Relaxed structures: Ti

Biaxial strain was applied to pure Ti in the (0001) plane. Positive strain is tensile. The atoms and the rest of the lattice relaxed, so that the only stress is the imposed one.

Ti (P63/mmc), -1.6% biaxial strain in the (0001) plane, relaxed in AM05 (VASP):
{"group": "P6_3/mmc", "cell": {"a": 2.856, "c": 4.656}, "sites": [["Ti", "2c", "1/3", "2/3", 0.25]]}

Ti (P63/mmc), -1.6% biaxial strain in the (0001) plane, relaxed in WC (SIESTA):
{"group": "P6_3/mmc", "cell": {"a": 2.86, "c": 4.658}, "sites": [["Ti", "2c", "1/3", "2/3", 0.25]]}

Ti (P63/mmc), -0.8% biaxial strain in the (0001) plane, relaxed in AM05 (VASP):
{"group": "P6_3/mmc", "cell": {"a": 2.879, "c": 4.625}, "sites": [["Ti", "2c", "1/3", "2/3", 0.25]]}

Ti (P63/mmc), -0.8% biaxial strain in the (0001) plane, relaxed in WC (SIESTA):
{"group": "P6_3/mmc", "cell": {"a": 2.884, "c": 4.626}, "sites": [["Ti", "2c", "1/3", "2/3", 0.25]]}

Ti (P63/mmc), +0.8% biaxial strain in the (0001) plane, relaxed in PBEsol (our DFT code):
{"group": "P6_3/mmc", "cell": {"a": 2.926, "c": 4.554}, "sites": [["Ti", "2c", "1/3", "2/3", 0.25]]}

Ti (P63/mmc), +0.8% biaxial strain in the (0001) plane, relaxed in AM05 (VASP):
{"group": "P6_3/mmc", "cell": {"a": 2.925, "c": 4.561}, "sites": [["Ti", "2c", "1/3", "2/3", 0.25]]}

Ti (P63/mmc), +0.8% biaxial strain in the (0001) plane, relaxed in r2SCAN (our DFT code):
{"group": "P6_3/mmc", "cell": {"a": 2.959, "c": 4.609}, "sites": [["Ti", "2c", "1/3", "2/3", 0.25]]}

Ti (P63/mmc), +0.8% biaxial strain in the (0001) plane, relaxed in WC (SIESTA):
{"group": "P6_3/mmc", "cell": {"a": 2.93, "c": 4.564}, "sites": [["Ti", "2c", "1/3", "2/3", 0.25]]}

Ti (P63/mmc), +1.6% biaxial strain in the (0001) plane, relaxed in PBEsol (our DFT code):
{"group": "P6_3/mmc", "cell": {"a": 2.949, "c": 4.525}, "sites": [["Ti", "2c", "1/3", "2/3", 0.25]]}

Ti (P63/mmc), +1.6% biaxial strain in the (0001) plane, relaxed in AM05 (VASP):
{"group": "P6_3/mmc", "cell": {"a": 2.949, "c": 4.532}, "sites": [["Ti", "2c", "1/3", "2/3", 0.25]]}

Ti (P63/mmc), +1.6% biaxial strain in the (0001) plane, relaxed in r2SCAN (our DFT code):
{"group": "P6_3/mmc", "cell": {"a": 2.983, "c": 4.579}, "sites": [["Ti", "2c", "1/3", "2/3", 0.25]]}

Ti (P63/mmc), +1.6% biaxial strain in the (0001) plane, relaxed in WC (SIESTA):
{"group": "P6_3/mmc", "cell": {"a": 2.953, "c": 4.535}, "sites": [["Ti", "2c", "1/3", "2/3", 0.25]]}

Ti (P63/mmc), +1.6% biaxial strain in the (0001) plane, other dimensions held, relaxed in PBEsol (our DFT code):
{"group": "P6_3/mmc", "cell": {"a": 2.949, "c": 4.586}, "sites": [["Ti", "2c", "1/3", "2/3", 0.25]]}

Ti (P63/mmc), +1.6% biaxial strain in the (0001) plane, other dimensions held, relaxed in AM05 (VASP):
{"group": "P6_3/mmc", "cell": {"a": 2.949, "c": 4.593}, "sites": [["Ti", "2c", "1/3", "2/3", 0.25]]}

Ti (P63/mmc), +1.6% biaxial strain in the (0001) plane, other dimensions held, relaxed in r2SCAN (our DFT code):
{"group": "P6_3/mmc", "cell": {"a": 2.983, "c": 4.637}, "sites": [["Ti", "2c", "1/3", "2/3", 0.25]]}

Ti (P63/mmc), +1.6% biaxial strain in the (0001) plane, other dimensions held, relaxed in WC (SIESTA):
{"group": "P6_3/mmc", "cell": {"a": 2.953, "c": 4.594}, "sites": [["Ti", "2c", "1/3", "2/3", 0.25]]}
